Crystal record: Ti2NbMo5 (P4/mmm)

Ti2NbMo5 was derived from V3Mo5 (Im-3m) by replacing V by Ti, then replacing 33.3% of the Ti by Nb in an ordered pattern, then rearranging the Nb and Ti atoms into a pattern of space group P4/mmm.

Structure relaxed by r2SCAN in the program VASP. Relaxed separately: PBEsol (Quantum ESPRESSO) and the machine-learned potential PET-OMAD-S.

Computing times, on virtual CPUs of a shared Intel Xeon server
Method | k-points | One run
r2SCAN (VASP) | 5×5×5 | not given
r2SCAN (GPAW) | 5×5×5 | 27 min on 8 CPUs
PBEsol (Quantum ESPRESSO) | 5×5×5 | not given
PET-OMAD-S | n/a | under 1 s on 1 CPU
One run is the wall time to compute the 16-atom cell from scratch, at fixed geometry with those k-points, plus any analysis of its bands, orbitals and charges, which differs between methods.

The density of states is a broadened average over interpolated bands, and can be 20% or more from the value at the Fermi level itself. The k-mesh alone can make changes of about 3% in the density of states, so its trend here is hardly resolved.

The crystal is tetragonal (P4/mmm). Its primitive cell in POSCAR format:
Ti2NbMo5
1.0
0 -6.3309 0
0 0 6.3414
-6.3309 0 0
Nb Ti Mo
2 4 10
Direct
0 0 0.5
0.5 0 0
0.5 0.5 0
0 0.5 0.5
0 0.5 0
0.5 0 0.5
0 0 0
0.5 0.5 0.5
0.7503 0.2506 0.7503
0.2497 0.7494 0.2497
0.7503 0.2506 0.2497
0.2497 0.7494 0.7503
0.7503 0.7494 0.7503
0.2497 0.2506 0.2497
0.2497 0.2506 0.7503
0.7503 0.7494 0.2497

Method | Formation energy (eV/atom) | Volume per atom (Å³) | Bulk modulus (GPa) | Density of states within 0.4 eV of E_F (states/eV per atom)
r2SCAN | −0.093 | 15.89 | n/a | 0.96
PBEsol | −0.109 | 15.45 | n/a | 0.94
PET-OMAD-S | −0.095 | 15.51 | 196 | n/a

It has no band gap in r2SCAN, and the states at the Fermi level are mainly Mo d and Ti d.

At 0 K, PET-OMAD-S finds no imaginary vibration at the zone centre.